Relaxed structures: InAlO3

In InAlO3, one In atom in 8 was replaced by Sc or Cd. All runs used one cell of 40 atoms, in which the atoms and the lattice relaxed.

Sc substituting for In in InAlO3 (R32), 1 in 8, relaxed in PBE (VASP):
{"group": "R3", "cell": {"a": 10.448, "c": 13.755}, "sites": [["Al", "3a", 0, 0, 0.1034], ["Al", "3a", 0, 0, 0.8974], ["Al", "9b", 0.0004, 0.5011, 0.103], ["Al", "9b", 0.1673, 0.8318, 0.2303], ["In", "3a", 0, 0, 0.3909], ["In", "9b", 0.0002, 0.5003, 0.6071], ["In", "9b", 0.0023, 0.5, 0.392], ["O", "9b", 0.0002, 0.6352, 0.0004], ["O", "9b", 0.001, 0.3305, 0.5001], ["O", "9b", 0.0011, 0.8337, 0.5009], ["O", "9b", 0.0031, 0.8357, 0.1669], ["O", "9b", 0.0324, 0.2004, 0.3334], ["O", "9b", 0.1356, 0.0007, 0.0004], ["O", "9b", 0.1671, 0.1642, 0.834], ["O", "9b", 0.1742, 0.4755, 0.3327], ["Sc", "3a", 0, 0, 0.6043]]}

Cd substituting for In in InAlO3 (R32), 1 in 8, spin-polarized, relaxed in PBE (VASP):
{"group": "R3", "cell": {"a": 10.504, "c": 13.763}, "sites": [["Al", "3a", 0, 0, 0.1027], ["Al", "3a", 0, 0, 0.8963], ["Al", "9b", 0.0003, 0.5013, 0.8966], ["Al", "9b", 0.167, 0.3341, 0.4362], ["Cd", "3a", 0, 0, 0.615], ["In", "3a", 0, 0, 0.4009], ["In", "9b", 0.1662, 0.3349, 0.941], ["In", "9b", 0.1669, 0.8326, 0.7255], ["O", "9b", 0.0009, 0.1352, 0.9994], ["O", "9b", 0.0018, 0.8361, 0.1661], ["O", "9b", 0.0039, 0.3359, 0.167], ["O", "9b", 0.0311, 0.6972, 0.3319], ["O", "9b", 0.0319, 0.1949, 0.3338], ["O", "9b", 0.1583, 0.6672, 0.1646], ["O", "9b", 0.1593, 0.4587, 0.3341], ["O", "9b", 0.1656, 0.1635, 0.8321]]}
